Relaxed structures: ThSc3As4

In ThSc3As4, one Th atom in 4 was replaced by Sr, La or Ta. All runs used one cell of 32 atoms, in which the atoms and the lattice relaxed.

Sr substituting for Th in ThSc3As4 (Pm-3m), 1 in 4, relaxed in r2SCAN:
{"group": "Im-3m", "cell": {"a": 11.37}, "sites": [["As", "8c", 0.25, 0.25, 0.25], ["As", "12d", 0, 0.25, 0.5], ["As", "12e", 0, 0, 0.2513], ["Sc", "24h", 0, 0.248, 0.248], ["Sr", "2a", 0, 0, 0], ["Th", "6b", 0, 0, 0.5]]}

Sr substituting for Th in ThSc3As4 (Pm-3m), 1 in 4, relaxed in PBEsol:
{"group": "Im-3m", "cell": {"a": 11.236}, "sites": [["As", "8c", 0.25, 0.25, 0.25], ["As", "12d", 0, 0.25, 0.5], ["As", "12e", 0, 0, 0.2506], ["Sc", "24h", 0, 0.2484, 0.2484], ["Sr", "2a", 0, 0, 0], ["Th", "6b", 0, 0, 0.5]]}

La substituting for Th in ThSc3As4 (Pm-3m), 1 in 4, relaxed in r2SCAN:
{"group": "Im-3m", "cell": {"a": 11.372}, "sites": [["As", "8c", 0.25, 0.25, 0.25], ["As", "12d", 0, 0.25, 0.5], ["As", "12e", 0, 0, 0.2513], ["La", "2a", 0, 0, 0], ["Sc", "24h", 0, 0.2491, 0.2491], ["Th", "6b", 0, 0, 0.5]]}

La substituting for Th in ThSc3As4 (Pm-3m), 1 in 4, relaxed in PBEsol:
{"group": "Im-3m", "cell": {"a": 11.243}, "sites": [["As", "8c", 0.25, 0.25, 0.25], ["As", "12d", 0, 0.25, 0.5], ["As", "12e", 0, 0, 0.2508], ["La", "2a", 0, 0, 0], ["Sc", "24h", 0, 0.2493, 0.2493], ["Th", "6b", 0, 0, 0.5]]}

Ta substituting for Th in ThSc3As4 (Pm-3m), 1 in 4, relaxed in r2SCAN:
{"group": "Im-3m", "cell": {"a": 11.204}, "sites": [["As", "8c", 0.25, 0.25, 0.25], ["As", "12d", 0, 0.25, 0.5], ["As", "12e", 0, 0, 0.238], ["Sc", "24h", 0, 0.247, 0.247], ["Ta", "2a", 0, 0, 0], ["Th", "6b", 0, 0, 0.5]]}

Ta substituting for Th in ThSc3As4 (Pm-3m), 1 in 4, relaxed in PBEsol:
{"group": "Im-3m", "cell": {"a": 11.084}, "sites": [["As", "8c", 0.25, 0.25, 0.25], ["As", "12d", 0, 0.25, 0.5], ["As", "12e", 0, 0, 0.2383], ["Sc", "24h", 0, 0.2474, 0.2474], ["Ta", "2a", 0, 0, 0], ["Th", "6b", 0, 0, 0.5]]}
